Relaxed structures from a DFT study of interstitial Cu in HfO2 (Pca21)

They can include metastable forms and reference structures, such as a clean host or a free molecule. Learned potentials proposed many of the starting structures, and made any amorphous part.

A periodic cell (CuHf32O64, charge +1), relaxed in r2SCAN:
97
Lattice="10.4923 0 0 5.2462 -10.0601 0 5.2462 0 -10.1175" pbc="T T T"
Hf 13.306 -6.226 -10.112
Hf 18.554 -6.227 -10.108
Hf 8.049 -1.183 -10.111
O 14.531 -9.873 -8.851
O 19.784 -9.897 -8.889
O 11.934 -5.186 -8.859
O 17.169 -5.241 -8.85
O 9.283 -4.815 -8.871
O 14.545 -4.843 -8.857
O 6.672 -0.163 -8.852
O 11.868 -0.239 -8.865
O 11.311 -7.756 -8.424
O 16.404 -7.887 -8.335
O 8.593 -7.208 -8.254
O 13.84 -7.203 -8.305
O 5.965 -2.879 -8.321
O 11.197 -2.881 -8.294
O 8.564 -2.172 -8.3
O 13.834 -2.178 -8.318
Hf 12.992 -8.896 -7.57
Hf 18.007 -8.909 -7.592
Hf 15.569 -6.187 -7.581
Hf 10.367 -6.03 -7.6
Hf 7.695 -3.862 -7.585
Hf 12.974 -3.841 -7.581
Hf 5.092 -1.23 -7.571
Hf 10.306 -1.204 -7.587
Cu 9.997 -8.542 -7.339
O 9.028 -9.92 -6.358
O 14.323 -9.886 -6.315
O 6.476 -5.227 -6.323
O 11.733 -5.199 -6.315
O 9.107 -4.832 -6.332
O 14.344 -4.844 -6.323
O 6.469 -0.222 -6.284
O 11.659 -0.189 -6.321
O 7.156 -7.896 -5.786
O 12.452 -7.895 -5.763
O 15.053 -7.208 -5.782
O 7.178 -2.873 -5.781
O 12.424 -2.849 -5.778
O 4.554 -2.2 -5.782
O 9.8 -2.184 -5.769
O 9.846 -7.191 -5.73
Hf 8.065 -6.221 -5.064
Hf 15.902 -8.89 -5.029
Hf 13.323 -6.209 -5.045
Hf 5.444 -3.875 -5.047
Hf 10.689 -3.848 -5.033
Hf 8.062 -1.197 -5.048
Hf 13.305 -1.196 -5.039
Hf 10.768 -8.889 -4.918
O 9.327 -9.901 -3.792
O 14.559 -9.895 -3.785
O 6.688 -5.241 -3.794
O 11.929 -5.232 -3.79
O 14.557 -4.857 -3.788
O 9.298 -4.848 -3.799
O 6.718 -0.19 -3.756
O 11.937 -0.2 -3.801
O 8.613 -7.23 -3.277
O 13.855 -7.221 -3.254
O 5.973 -7.907 -3.236
O 11.252 -7.888 -3.184
O 5.976 -2.872 -3.248
O 11.227 -2.877 -3.244
O 3.352 -2.193 -3.248
O 8.6 -2.196 -3.248
Hf 7.728 -8.898 -2.543
Hf 13 -8.891 -2.485
Hf 5.101 -6.216 -2.52
Hf 10.329 -6.194 -2.523
Hf 7.718 -3.874 -2.529
Hf 12.972 -3.877 -2.517
Hf 5.099 -1.204 -2.511
Hf 10.341 -1.203 -2.533
O 9.096 -9.886 -1.268
O 14.367 -9.893 -1.269
O 6.477 -5.234 -1.262
O 11.726 -5.243 -1.261
O 3.857 -4.86 -1.262
O 9.097 -4.86 -1.267
O 1.242 -0.22 -1.278
O 6.481 -0.203 -1.262
O 7.187 -7.901 -0.757
O 12.437 -7.92 -0.675
O 4.548 -7.229 -0.727
O 9.795 -7.217 -0.734
O 1.94 -2.875 -0.715
O 7.179 -2.866 -0.725
O 4.554 -2.174 -0.713
O 9.803 -2.194 -0.728
Hf 5.463 -8.917 -0.064
Hf 10.653 -8.911 -0.027
Hf 10.685 -3.875 -0.009
Hf 5.447 -3.849 -0.018
Hf 8.064 -1.188 -0.005

A periodic cell (CuHf32O64, charge +3), relaxed in r2SCAN:
97
Lattice="10.4923 0 0 5.2462 -10.0601 0 5.2462 0 -10.1175" pbc="T T T"
Hf 10.575 -8.898 -10.064
Hf 16.237 -8.814 -10.115
Hf 18.589 -6.134 -10.105
Hf 15.933 -3.858 -10.116
Hf 10.662 -3.812 -10.116
Hf 7.981 -1.291 -10.071
Hf 13.313 -1.206 -10.102
Cu 13.696 -8.601 -9.897
O 14.584 -9.798 -8.861
O 11.911 -5.17 -8.858
O 17.177 -5.195 -8.858
O 14.53 -4.879 -8.852
O 19.793 -9.891 -8.804
O 9.301 -4.816 -8.85
O 6.689 -0.172 -8.82
O 11.975 -0.149 -8.842
O 13.706 -7.343 -8.511
O 11.165 -7.904 -8.262
O 16.508 -7.853 -8.307
O 8.59 -7.201 -8.325
O 5.983 -2.843 -8.327
O 11.215 -2.82 -8.32
O 8.591 -2.155 -8.307
O 13.838 -2.199 -8.306
Hf 10.307 -6.209 -7.569
Hf 15.623 -6.186 -7.592
Hf 7.717 -3.857 -7.569
Hf 5.064 -1.208 -7.555
Hf 18.24 -8.873 -7.518
Hf 12.935 -3.838 -7.547
Hf 10.344 -1.186 -7.55
Hf 12.821 -8.92 -7.377
O 9.054 -9.897 -6.251
O 14.29 -9.924 -6.312
O 6.449 -5.237 -6.346
O 11.703 -5.231 -6.325
O 9.072 -4.858 -6.318
O 14.334 -4.865 -6.344
O 6.398 -0.193 -6.273
O 11.678 -0.179 -6.324
O 14.948 -7.27 -5.926
O 9.758 -7.228 -5.778
O 7.153 -2.874 -5.781
O 12.397 -2.872 -5.768
O 4.521 -2.201 -5.774
O 9.785 -2.198 -5.798
O 7.135 -7.889 -5.742
O 12.35 -7.887 -5.696
Hf 15.874 -8.893 -5.08
Hf 5.407 -3.879 -5.077
Hf 10.605 -8.891 -4.976
Hf 8.046 -6.209 -5.042
Hf 13.285 -6.184 -5.05
Hf 10.647 -3.878 -5.046
Hf 8.034 -1.216 -5.026
Hf 13.275 -1.217 -5.024
O 14.532 -9.878 -3.788
O 6.644 -5.217 -3.811
O 11.89 -5.24 -3.799
O 9.273 -4.855 -3.792
O 14.514 -4.841 -3.815
O 6.658 -0.205 -3.789
O 11.878 -0.208 -3.814
O 9.263 -9.887 -3.692
O 5.947 -7.873 -3.276
O 13.856 -7.207 -3.29
O 5.96 -2.856 -3.275
O 11.205 -2.86 -3.251
O 11.204 -7.91 -3.192
O 8.591 -7.212 -3.241
O 3.342 -2.178 -3.22
O 8.592 -2.17 -3.245
Hf 7.633 -8.894 -2.643
Hf 12.993 -8.906 -2.578
Hf 12.933 -3.88 -2.556
Hf 7.707 -3.848 -2.574
Hf 5.075 -6.184 -2.54
Hf 10.347 -6.209 -2.523
Hf 5.122 -1.231 -2.528
Hf 10.334 -1.175 -2.507
O 6.483 -5.181 -1.286
O 11.734 -5.227 -1.266
O 3.87 -4.799 -1.274
O 9.127 -4.759 -1.292
O 6.478 -0.185 -1.277
O 1.184 -0.115 -1.252
O 14.313 -9.869 -1.241
O 8.945 -9.726 -1.147
O 12.537 -7.844 -0.758
O 7.162 -7.763 -0.745
O 4.608 -7.176 -0.723
O 9.834 -7.162 -0.66
O 1.91 -2.88 -0.747
O 7.158 -2.848 -0.745
O 9.818 -2.154 -0.694
O 4.533 -2.095 -0.706
Hf 8.029 -5.947 -0.05

A periodic cell (CuHf32O64, charge -1), relaxed in r2SCAN:
97
Lattice="10.4923 0 0 5.2462 -10.0601 0 5.2462 0 -10.1175" pbc="T T T"
Hf 18.561 -6.228 -10.099
Hf 15.898 -3.886 -10.091
Hf 10.686 -3.834 -10.076
Hf 13.184 -6.339 -9.981
O 14.533 -9.895 -8.887
O 19.796 -9.857 -8.91
O 11.509 -7.469 -8.893
O 11.904 -0.21 -8.857
O 6.657 -0.149 -8.905
O 17.191 -5.242 -8.832
O 11.98 -5.059 -8.806
O 9.315 -4.868 -8.845
O 14.569 -4.871 -8.815
O 16.464 -7.894 -8.303
O 5.969 -2.866 -8.29
O 11.207 -2.822 -8.269
O 8.571 -2.186 -8.313
O 13.859 -2.162 -8.337
O 8.653 -7.249 -8.249
O 13.876 -7.227 -8.2
Cu 10.205 -8.53 -7.701
Hf 15.592 -6.206 -7.561
Hf 7.706 -3.86 -7.575
Hf 13.014 -3.809 -7.559
Hf 5.108 -1.163 -7.551
Hf 10.292 -1.162 -7.587
Hf 12.831 -8.874 -7.512
Hf 18.097 -8.931 -7.544
Hf 10.404 -6.106 -7.518
O 8.971 -10.023 -6.313
O 14.309 -9.867 -6.338
O 6.497 -5.246 -6.306
O 11.77 -5.222 -6.282
O 9.136 -4.797 -6.323
O 14.364 -4.844 -6.299
O 11.648 -0.185 -6.335
O 6.559 -0.401 -6.246
O 7.188 -7.911 -5.754
O 12.409 -2.878 -5.762
O 4.549 -2.238 -5.775
O 9.807 -2.172 -5.75
O 12.49 -7.918 -5.677
O 15.077 -7.18 -5.736
O 7.211 -2.938 -5.735
O 9.829 -7.053 -5.602
Hf 10.696 -8.885 -5.144
Hf 15.88 -8.899 -5.056
Hf 8.067 -6.198 -5.035
Hf 13.322 -6.193 -5.019
Hf 5.455 -3.877 -5.032
Hf 10.673 -3.872 -5.024
Hf 8.057 -1.204 -5.037
Hf 13.28 -1.239 -5.014
O 9.309 -9.899 -3.837
O 14.526 -9.897 -3.808
O 11.92 -5.221 -3.765
O 9.285 -4.83 -3.753
O 14.548 -4.85 -3.77
O 6.672 -0.185 -3.777
O 11.89 -0.223 -3.837
O 6.675 -5.244 -3.747
O 5.942 -7.928 -3.264
O 8.58 -7.211 -3.254
O 11.201 -7.887 -3.204
O 13.835 -7.206 -3.243
O 5.966 -2.87 -3.234
O 11.222 -2.87 -3.242
O 3.345 -2.192 -3.214
O 8.58 -2.205 -3.211
Hf 7.748 -8.931 -2.634
Hf 12.929 -8.874 -2.533
Hf 5.095 -6.222 -2.521
Hf 10.292 -6.23 -2.483
Hf 7.709 -3.894 -2.469
Hf 12.952 -3.88 -2.487
Hf 5.108 -1.168 -2.542
Hf 10.311 -1.206 -2.548
O 9.104 -9.885 -1.304
O 14.352 -9.895 -1.307
O 1.263 -0.255 -1.332
O 6.476 -0.198 -1.26
O 6.411 -5.233 -1.207
O 11.69 -5.237 -1.239
O 3.821 -4.868 -1.243
O 9.038 -4.886 -1.21
O 7.215 -7.922 -0.942
O 4.497 -7.256 -0.798
O 12.413 -7.9 -0.696
O 9.764 -7.222 -0.659
O 1.927 -2.885 -0.69
O 7.167 -2.844 -0.706
O 4.555 -2.173 -0.716
O 9.8 -2.197 -0.728
Hf 5.517 -8.892 -0.187
Hf 10.657 -8.908 -0.002
Hf 2.816 -1.178 -0.014
Hf 8.065 -1.167 -0.011

A periodic cell (CuHf32O64, charge -3), relaxed in r2SCAN:
97
Lattice="10.4923 0 0 5.2462 -10.0601 0 5.2462 0 -10.1175" pbc="T T T"
Hf 15.901 -8.829 -10.071
Cu 13.311 -8.606 -10.116
Hf 18.536 -6.197 -10.111
Hf 10.633 -3.823 -10.11
Hf 8.003 -1.129 -10.058
Hf 10.782 -8.929 -10.047
Hf 13.331 -6.194 -10.043
O 19.761 -9.871 -8.859
O 11.936 -0.175 -8.858
O 11.856 -5.244 -8.845
O 17.137 -5.248 -8.847
O 9.265 -4.841 -8.841
O 14.521 -4.796 -8.843
O 9.386 -0.002 -8.827
O 6.516 -0.456 -8.75
O 16.384 -7.895 -8.25
O 8.537 -7.177 -8.268
O 11.215 -2.89 -8.3
O 8.581 -2.247 -8.271
O 13.799 -2.179 -8.284
O 11.124 -7.942 -8.195
O 5.907 -2.957 -8.248
O 13.733 -6.939 -7.943
Hf 12.954 -8.851 -7.675
Hf 18.213 -8.899 -7.604
Hf 10.317 -6.198 -7.581
Hf 7.676 -3.877 -7.569
Hf 12.955 -3.909 -7.59
Hf 5.052 -1.208 -7.567
Hf 10.353 -1.24 -7.555
Hf 15.561 -6.166 -7.539
O 14.333 -9.874 -6.358
O 11.737 -0.215 -6.366
O 9.089 -9.877 -6.334
O 6.469 -5.229 -6.272
O 11.714 -5.216 -6.312
O 9.09 -4.843 -6.316
O 14.363 -4.776 -6.259
O 6.465 -0.178 -6.298
O 7.194 -7.91 -5.807
O 9.809 -7.194 -5.78
O 7.175 -2.861 -5.755
O 12.41 -2.857 -5.796
O 12.436 -7.887 -5.694
O 15.082 -7.173 -5.73
O 4.565 -2.179 -5.725
O 9.796 -2.172 -5.735
Hf 15.896 -8.919 -5.152
Hf 10.704 -8.871 -5.058
Hf 8.06 -6.217 -5.052
Hf 13.314 -1.198 -5.074
Hf 8.026 -1.147 -5.073
Hf 13.352 -6.219 -5.023
Hf 5.434 -3.87 -4.983
Hf 10.685 -3.865 -5.035
O 11.881 -0.23 -3.874
O 9.29 -9.891 -3.825
O 14.526 -9.868 -3.831
O 11.961 -5.2 -3.801
O 9.306 -4.833 -3.798
O 6.667 -0.182 -3.785
O 6.733 -5.221 -3.747
O 14.606 -4.881 -3.732
O 5.934 -7.912 -3.459
O 8.649 -7.25 -3.341
O 3.33 -2.182 -3.269
O 8.558 -2.16 -3.25
O 11.226 -7.882 -3.235
O 13.866 -7.203 -3.174
O 11.203 -2.87 -3.24
O 5.957 -2.825 -3.226
Hf 7.64 -8.89 -2.677
Hf 10.305 -1.172 -2.551
Hf 12.952 -8.883 -2.51
Hf 10.348 -6.188 -2.525
Hf 12.99 -3.867 -2.5
Hf 7.709 -3.835 -2.485
Hf 5.07 -1.144 -2.5
Hf 5.216 -6.338 -2.38
O 1.199 -0.223 -1.361
O 14.33 -9.886 -1.297
O 9.092 -9.76 -1.303
O 6.916 -7.498 -1.283
O 11.76 -5.193 -1.285
O 9.117 -4.776 -1.276
O 6.459 -0.177 -1.261
O 6.425 -5.058 -1.249
O 3.848 -4.849 -1.232
O 12.435 -7.883 -0.705
O 9.949 -7.015 -0.735
O 1.904 -2.855 -0.713
O 7.156 -2.801 -0.692
O 9.792 -2.16 -0.71
O 4.514 -2.147 -0.741
O 4.533 -7.212 -0.606
Hf 10.68 -3.85 -0.012
Hf 8.048 -1.132 0

A periodic cell (CuHf32O64, charge -2, atomic moments summing to 0.8 μB), relaxed in r2SCAN:
97
Lattice="10.4923 0 0 5.2462 -10.0601 0 5.2462 0 -10.1175" pbc="T T T"
Hf 15.955 -8.901 -10.085
Hf 18.523 -6.21 -10.102
Hf 13.258 -6.143 -10.055
Hf 10.616 -3.824 -10.1
Hf 8.013 -1.151 -10.064
Hf 10.764 -8.912 -10.04
O 19.773 -9.878 -8.861
O 11.947 -0.19 -8.864
O 14.64 -10.045 -8.834
O 17.123 -5.254 -8.844
O 11.84 -5.245 -8.823
O 9.251 -4.848 -8.837
O 14.497 -4.803 -8.843
O 6.535 -0.432 -8.758
O 16.404 -7.915 -8.278
O 8.532 -7.186 -8.269
O 5.906 -2.953 -8.255
O 11.205 -2.891 -8.298
O 8.573 -2.246 -8.284
O 13.799 -2.183 -8.28
O 11.111 -7.943 -8.195
O 13.768 -7.027 -8.051
Hf 12.92 -8.885 -7.663
Hf 18.214 -8.906 -7.597
Hf 10.3 -6.202 -7.568
Hf 15.549 -6.197 -7.559
Hf 7.669 -3.885 -7.567
Hf 12.944 -3.899 -7.574
Hf 5.055 -1.215 -7.566
Hf 10.342 -1.248 -7.549
O 14.314 -9.898 -6.359
O 11.726 -0.227 -6.366
O 9.083 -9.896 -6.334
O 6.455 -5.244 -6.278
O 11.702 -5.23 -6.302
O 9.076 -4.854 -6.309
O 14.34 -4.814 -6.271
O 6.451 -0.191 -6.299
O 7.18 -7.925 -5.806
O 9.791 -7.208 -5.779
O 15.053 -7.201 -5.759
O 7.163 -2.876 -5.757
O 12.399 -2.872 -5.785
O 12.42 -7.895 -5.716
O 4.551 -2.202 -5.733
O 9.785 -2.191 -5.736
Hf 15.877 -8.931 -5.159
Hf 10.689 -8.879 -5.059
Hf 8.041 -6.227 -5.057
Hf 8.02 -1.17 -5.068
Hf 13.305 -1.212 -5.076
Hf 13.335 -6.233 -5.016
Hf 5.42 -3.894 -4.995
Hf 10.672 -3.883 -5.024
O 11.869 -0.248 -3.867
O 9.275 -9.905 -3.829
O 14.519 -9.885 -3.83
O 11.943 -5.223 -3.784
O 9.3 -4.859 -3.784
O 6.654 -0.198 -3.788
O 6.72 -5.237 -3.743
O 14.591 -4.894 -3.736
O 16.411 -7.925 -3.468
O 8.638 -7.266 -3.345
O 3.325 -2.198 -3.26
O 11.216 -7.901 -3.232
O 13.858 -7.222 -3.18
O 11.198 -2.884 -3.229
O 5.956 -2.844 -3.233
O 8.562 -2.172 -3.242
Hf 7.624 -8.894 -2.698
Hf 12.956 -8.905 -2.522
Hf 10.318 -6.224 -2.51
Hf 12.972 -3.885 -2.498
Hf 7.697 -3.843 -2.489
Hf 5.065 -1.167 -2.525
Hf 10.309 -1.182 -2.543
Hf 5.199 -6.346 -2.39
O 14.333 -9.892 -1.293
O 9.096 -9.799 -1.309
O 6.891 -7.494 -1.304
O 11.716 -5.228 -1.264
O 9.091 -4.824 -1.267
O 1.211 -0.189 -1.338
O 6.466 -0.207 -1.267
O 6.406 -5.067 -1.236
O 3.824 -4.867 -1.23
O 12.414 -7.902 -0.709
O 9.831 -7.144 -0.714
O 1.902 -2.868 -0.706
O 7.156 -2.82 -0.688
O 4.511 -2.158 -0.746
O 9.796 -2.176 -0.713
O 4.514 -7.227 -0.608
Cu 8.075 -8.581 -0.045
Hf 10.668 -3.864 0
Hf 8.061 -1.158 0

A periodic cell (CuHf32O64, atomic moments summing to 0.8 μB), relaxed in r2SCAN:
97
Lattice="10.4923 0 0 5.2462 -10.0601 0 5.2462 0 -10.1175" pbc="T T T"
Hf 13.26 -6.263 -10.061
Hf 18.549 -6.223 -10.108
Hf 15.918 -3.877 -10.107
Hf 8.048 -1.175 -10.111
O 14.52 -9.883 -8.862
O 19.776 -9.857 -8.887
O 9.294 -4.819 -8.867
O 6.652 -0.154 -8.868
O 11.88 -0.219 -8.859
O 17.176 -5.236 -8.844
O 11.957 -5.112 -8.843
O 14.556 -4.851 -8.838
O 11.372 -7.606 -8.638
O 16.438 -7.891 -8.321
O 8.618 -7.217 -8.252
O 13.856 -7.219 -8.273
O 5.969 -2.867 -8.302
O 11.204 -2.848 -8.285
O 8.567 -2.172 -8.296
O 13.847 -2.158 -8.317
Hf 18.053 -8.916 -7.57
Hf 15.574 -6.2 -7.573
Hf 10.378 -6.025 -7.593
Hf 7.694 -3.855 -7.574
Hf 12.995 -3.819 -7.57
Hf 5.109 -1.184 -7.553
Hf 10.301 -1.177 -7.587
Hf 12.901 -8.891 -7.526
Cu 10.127 -8.543 -7.491
O 9.02 -9.947 -6.322
O 14.335 -9.871 -6.321
O 6.484 -5.242 -6.321
O 11.744 -5.206 -6.308
O 9.123 -4.815 -6.331
O 14.351 -4.849 -6.315
O 11.672 -0.194 -6.326
O 6.558 -0.38 -6.231
O 7.16 -7.904 -5.774
O 9.824 -7.161 -5.751
O 15.059 -7.197 -5.762
O 12.422 -2.866 -5.765
O 4.552 -2.218 -5.775
O 9.809 -2.179 -5.762
O 12.469 -7.907 -5.734
O 7.205 -2.929 -5.739
Hf 8.074 -6.22 -5.066
Hf 10.739 -8.929 -5.036
Hf 15.892 -8.899 -5.043
Hf 13.318 -6.204 -5.035
Hf 5.45 -3.881 -5.041
Hf 10.683 -3.857 -5.027
Hf 8.073 -1.21 -5.035
Hf 13.296 -1.213 -5.026
O 9.314 -9.907 -3.803
O 14.544 -9.9 -3.79
O 6.685 -5.25 -3.78
O 11.926 -5.227 -3.782
O 9.299 -4.853 -3.783
O 14.552 -4.858 -3.783
O 6.697 -0.197 -3.755
O 11.915 -0.211 -3.812
O 8.606 -7.231 -3.285
O 13.846 -7.218 -3.252
O 5.96 -7.918 -3.247
O 11.23 -7.887 -3.224
O 5.97 -2.879 -3.234
O 11.223 -2.874 -3.237
O 3.349 -2.196 -3.228
O 8.599 -2.21 -3.22
Hf 7.736 -8.912 -2.58
Hf 12.96 -8.884 -2.509
Hf 5.099 -6.22 -2.526
Hf 10.322 -6.222 -2.512
Hf 7.714 -3.892 -2.508
Hf 12.963 -3.878 -2.505
Hf 5.102 -1.187 -2.521
Hf 10.329 -1.202 -2.529
O 9.094 -9.883 -1.277
O 14.352 -9.892 -1.28
O 11.707 -5.237 -1.254
O 3.84 -4.862 -1.256
O 1.247 -0.228 -1.293
O 6.472 -0.195 -1.254
O 6.447 -5.232 -1.24
O 9.065 -4.879 -1.24
O 7.196 -7.902 -0.837
O 4.517 -7.236 -0.763
O 12.416 -7.904 -0.692
O 9.781 -7.219 -0.71
O 1.933 -2.877 -0.701
O 7.173 -2.851 -0.72
O 4.55 -2.166 -0.71
O 9.801 -2.19 -0.714
Hf 5.475 -8.896 -0.112
Hf 10.644 -8.911 -0.009
Hf 5.446 -3.832 -0.001
Hf 8.06 -1.175 -0.001

A periodic cell (CuHf32O64, charge +2, atomic moments summing to 0.9 μB), relaxed in r2SCAN:
97
Lattice="10.4923 0 0 5.2462 -10.0601 0 5.2462 0 -10.1175" pbc="T T T"
Hf 18.544 -6.223 -10.111
Hf 8.049 -1.183 -10.103
Hf 13.296 -1.206 -10.111
O 11.918 -5.187 -8.869
O 17.155 -5.239 -8.854
O 9.272 -4.795 -8.878
O 14.53 -4.826 -8.864
O 11.887 -0.218 -8.862
O 14.546 -9.877 -8.842
O 19.87 -9.816 -8.802
O 6.691 -0.143 -8.841
O 11.255 -7.768 -8.372
O 16.371 -7.873 -8.342
O 8.561 -7.193 -8.253
O 13.813 -7.19 -8.311
O 5.973 -2.89 -8.328
O 11.209 -2.872 -8.311
O 8.565 -2.17 -8.292
O 13.843 -2.148 -8.306
Hf 13.025 -8.893 -7.56
Hf 17.928 -8.871 -7.581
Hf 15.552 -6.165 -7.583
Hf 10.365 -5.995 -7.628
Hf 7.7 -3.869 -7.589
Hf 12.968 -3.835 -7.584
Hf 5.124 -1.283 -7.551
Hf 10.308 -1.211 -7.581
Cu 9.942 -8.607 -7.368
O 9.012 -9.882 -6.341
O 14.312 -9.896 -6.297
O 6.47 -5.22 -6.329
O 11.724 -5.192 -6.324
O 9.105 -4.866 -6.332
O 14.338 -4.839 -6.325
O 6.438 -0.185 -6.289
O 11.641 -0.171 -6.316
O 9.875 -7.297 -5.889
O 7.131 -7.879 -5.779
O 12.451 -7.904 -5.751
O 15.043 -7.212 -5.793
O 7.163 -2.861 -5.796
O 12.421 -2.839 -5.787
O 4.552 -2.189 -5.779
O 9.791 -2.196 -5.773
Hf 8.047 -6.217 -5.07
Hf 15.885 -8.886 -5.004
Hf 13.32 -6.215 -5.043
Hf 5.435 -3.878 -5.044
Hf 10.695 -3.846 -5.029
Hf 8.062 -1.21 -5.036
Hf 13.296 -1.194 -5.028
Hf 10.779 -8.905 -4.872
O 9.334 -9.919 -3.781
O 14.564 -9.904 -3.756
O 6.696 -5.248 -3.812
O 11.93 -5.235 -3.794
O 9.304 -4.868 -3.813
O 14.562 -4.866 -3.792
O 6.727 -0.196 -3.752
O 11.944 -0.194 -3.798
O 8.653 -7.259 -3.341
O 13.868 -7.233 -3.253
O 5.985 -2.88 -3.252
O 3.357 -2.202 -3.255
O 5.987 -7.905 -3.222
O 11.27 -7.89 -3.178
O 11.232 -2.879 -3.241
O 8.615 -2.208 -3.249
Hf 7.744 -8.902 -2.548
Hf 13.014 -8.898 -2.466
Hf 5.101 -6.215 -2.516
Hf 10.343 -6.193 -2.522
Hf 7.725 -3.884 -2.541
Hf 12.983 -3.882 -2.518
Hf 5.104 -1.216 -2.503
Hf 10.353 -1.212 -2.515
O 9.1 -9.885 -1.262
O 6.49 -5.225 -1.273
O 11.736 -5.246 -1.268
O 3.865 -4.862 -1.266
O 9.111 -4.853 -1.28
O 1.256 -0.22 -1.28
O 6.484 -0.207 -1.26
O 14.372 -9.894 -1.22
O 7.191 -7.892 -0.751
O 12.432 -7.92 -0.669
O 4.548 -7.225 -0.721
O 9.785 -7.215 -0.748
O 1.937 -2.874 -0.717
O 7.183 -2.854 -0.733
O 4.552 -2.175 -0.713
O 9.803 -2.187 -0.707
Hf 5.486 -8.909 -0.094
Hf 10.643 -8.915 -0.041
Hf 8.061 -6.209 -0.002
Hf 5.442 -3.852 -0.031
Hf 10.693 -3.885 -0.02

A periodic cell (CuHf32O64, charge -3), relaxed in r2SCAN:
97
Lattice="10.4923 0 0 5.2462 -10.0601 0 5.2462 0 -10.1175" pbc="T T T"
Hf 10.643 -8.88 -10.091
Hf 15.86 -8.856 -10.071
Hf 13.291 -6.203 -10.09
Hf 10.892 -3.836 -10.041
Hf 8.029 -1.344 -9.981
Hf 13.218 -1.156 -10.031
Hf 16.371 -3.749 -9.948
O 14.672 -4.953 -8.906
O 9.371 -4.878 -8.915
O 14.509 -9.869 -8.807
O 19.732 -9.826 -8.828
O 11.856 -5.418 -8.791
O 17.175 -5.378 -8.802
O 6.615 -0.267 -8.815
O 11.863 -0.208 -8.802
O 11.209 -7.976 -8.261
O 16.46 -7.95 -8.258
O 13.856 -7.265 -8.288
O 8.612 -7.226 -8.288
O 11.169 -2.884 -8.199
O 8.595 -2.06 -8.099
O 13.786 -2.005 -8.081
O 5.859 -2.922 -8.021
Hf 12.978 -3.854 -7.67
Hf 7.747 -3.845 -7.675
Hf 12.952 -8.938 -7.562
Hf 18.209 -8.897 -7.553
Hf 10.346 -6.24 -7.589
Hf 15.621 -6.238 -7.585
Hf 5.063 -1.131 -7.514
Hf 10.343 -1.139 -7.513
O 6.538 -5.258 -6.356
O 9.152 -4.875 -6.394
O 14.376 -4.866 -6.398
O 14.365 -9.856 -6.257
O 9.122 -9.838 -6.261
O 11.778 -5.247 -6.346
O 11.745 -0.19 -6.255
O 6.496 -0.209 -6.249
O 7.201 -7.901 -5.761
O 12.449 -7.911 -5.765
O 12.478 -2.881 -5.764
O 9.845 -7.231 -5.746
O 15.084 -7.217 -5.737
O 7.261 -2.902 -5.715
O 9.85 -2.162 -5.744
O 4.585 -2.142 -5.728
Hf 5.454 -3.87 -5.184
Hf 8.099 -6.218 -5.096
Hf 13.325 -6.215 -5.099
Hf 10.709 -3.88 -5.141
Hf 10.706 -8.917 -4.965
Hf 15.954 -8.905 -4.972
Hf 8.11 -1.206 -4.995
Hf 13.357 -1.204 -5.004
O 6.655 -5.285 -3.855
O 9.306 -4.867 -3.884
O 14.55 -4.867 -3.888
O 11.919 -5.269 -3.821
O 9.393 -9.927 -3.72
O 14.658 -9.946 -3.721
O 6.779 -0.196 -3.714
O 12.012 -0.21 -3.725
O 5.917 -2.904 -3.442
O 11.201 -2.896 -3.4
O 8.619 -7.244 -3.279
O 13.851 -7.236 -3.276
O 5.996 -7.892 -3.218
O 11.236 -7.877 -3.215
O 3.404 -2.219 -3.249
O 8.661 -2.231 -3.236
Hf 7.625 -3.868 -2.687
Hf 5.073 -6.195 -2.566
Hf 12.951 -3.877 -2.625
Hf 7.76 -8.922 -2.454
Hf 10.318 -6.186 -2.538
Hf 12.974 -8.877 -2.447
Hf 5.172 -1.326 -2.36
Hf 10.437 -1.298 -2.416
O 8.946 -4.959 -1.442
O 3.795 -4.87 -1.375
O 6.419 -5.184 -1.309
O 11.731 -5.155 -1.258
O 6.796 -2.419 -1.266
O 9.044 -9.966 -1.201
O 14.283 -9.939 -1.219
O 12.185 -2.532 -1.175
O 1.137 -0.069 -1.241
O 6.385 -0.025 -1.21
O 4.549 -7.222 -0.756
O 9.787 -7.219 -0.755
O 7.171 -7.869 -0.685
O 12.421 -7.83 -0.675
O 4.446 -2.282 -0.596
O 9.768 -2.209 -0.553
Cu 8.399 -3.591 -0.083
Hf 13.341 -6.142 -0.011
